Monoclinic Cd4ZnSe3S2 from first principles

This crystal was modelled from Cd4ZnS5 (I-4; itself made from CdS by substitution) by replacing 60% of the S by Se in an ordered pattern.

How was it computed?
The geometry is from HSE06 (VASP, 450 eV cutoff) under symmetry constraints. Values from r2SCAN (VASP) and the machine-learned potential PET-OMat-S follow a separate relaxation.

Computing times, on virtual CPUs of a shared AMD EPYC server
Method | k-points | One run
HSE06 (VASP) | 3×3×3 | not given
r2SCAN (VASP) | 5×5×5 | not given
GLLB-SC (GPAW) | 5×5×5 | 2.9 min on 2 CPUs
v2-sregTM (VASP) | 5×5×5 | not given
B1WC (VASP) | 3×3×3 | not given
PET-OMat-S | n/a | under 1 s on 1 CPU
One run is the wall time to compute the 10-atom cell from scratch, at fixed geometry with those k-points, plus any analysis of its bands, orbitals and charges, which differs between methods. Semilocal runs correct the energies, forces and stresses of HSE06 (VASP) for a coarse k-mesh, and a single run's time leaves them out.

The formation energy's elemental references include the S8 molecule. The HSE06 k-mesh is coarse, which can put its gap about 0.05 eV off.

Where are the atoms?
The crystal is monoclinic (C2). Its primitive cell in fractional coordinates:
a, b, c = 7.303, 7.303, 7.258 Å; α, β, γ = 99.52°, 99.74°, 131.88°
Se 0.392 0.1724 0.5988
Se 0.0003 0.0003 0
Se 0.5736 0.7932 0.4012
S 0.2043 0.6105 0.7847
S 0.8259 0.4197 0.2153
Zn 0.2309 0.7309 0.5
Cd 0.8605 0.546 0.9041
Cd 0.642 0.9565 0.0959
Cd 0.4682 0.3572 0.3049
Cd 0.0523 0.1634 0.6951

What does the calculation predict?
Property | HSE06 | r2SCAN | PET-OMat-S
Band gap (eV) | 1.81 | 1.30 | n/a
Formation energy (eV/atom) | −0.771 | −0.789 | −0.650
Volume per atom (Å³) | 26.28 | 26.10 | 26.96
Bulk modulus (GPa) | n/a | n/a | 50

In HSE06 the gap is direct; the valence edge is mainly Se p and S p; the conduction edge is mainly Cd s and Se s. PBEsol+D3(BJ) in the program GPAW disagrees on the band gap, giving 0.68 eV. PBEsol in the program VASP disagrees on the band gap, giving 0.76 eV.

What is known of its stability?
At 0 K, PET-OMat-S finds no imaginary vibration in a supercell of 80 atoms. Its HSE06 energy of mixing from Cd4ZnS5 and Cd4ZnSe5 in the I-4 structure is +4 meV/atom.